Relaxed structures: Fe2Ni

Biaxial strain was applied to Fe2Ni in the (001) plane. Positive strain is tensile. Indices refer to the conventional cell of the ordered crystal (C2/m). On the cubic axes of the simpler crystal in which Fe and Ni aren't told apart, (001) is of the type {511}. The atoms and the rest of the lattice relaxed, so that the only stress is the imposed one.

Fe2Ni (C2/m), -1% biaxial strain in the (001) plane, spin-polarized, relaxed in PBEsol:
{"group": "C2/m", "cell": {"a": 12.801, "b": 2.423, "c": 4.367, "beta": 107.67}, "sites": [["Fe", "4i", 0.081, 0.5, 0.9094], ["Fe", "4i", 0.2478, 0.5, 0.7466], ["Ni", "4i", 0.0835, 0, 0.4127]]}

Fe2Ni (C2/m), -0.5% biaxial strain in the (001) plane, spin-polarized, relaxed in PBEsol:
{"group": "C2/m", "cell": {"a": 12.866, "b": 2.435, "c": 4.353, "beta": 108.04}, "sites": [["Fe", "4i", 0.0811, 0.5, 0.9103], ["Fe", "4i", 0.2477, 0.5, 0.7462], ["Ni", "4i", 0.0834, 0, 0.4132]]}

Fe2Ni (C2/m), +0.5% biaxial strain in the (001) plane, spin-polarized, relaxed in PBEsol:
{"group": "C2/m", "cell": {"a": 12.995, "b": 2.459, "c": 4.325, "beta": 108.83}, "sites": [["Fe", "4i", 0.0814, 0.5, 0.9124], ["Fe", "4i", 0.2472, 0.5, 0.745], ["Ni", "4i", 0.0831, 0, 0.4147]]}

Fe2Ni (C2/m), +1% biaxial strain in the (001) plane, spin-polarized, relaxed in PBEsol:
{"group": "C2/m", "cell": {"a": 13.06, "b": 2.472, "c": 4.31, "beta": 109.27}, "sites": [["Fe", "4i", 0.0815, 0.5, 0.9138], ["Fe", "4i", 0.247, 0.5, 0.7443], ["Ni", "4i", 0.0829, 0, 0.4157]]}

Fe2Ni (C2/m), +1% biaxial strain in the (001) plane, other dimensions held, spin-polarized, relaxed in PBEsol:
{"group": "C2/m", "cell": {"a": 13.06, "b": 2.472, "c": 4.343, "beta": 108.59}, "sites": [["Fe", "4i", 0.0812, 0.5, 0.9117], ["Fe", "4i", 0.2471, 0.5, 0.745], ["Ni", "4i", 0.0831, 0, 0.4143]]}
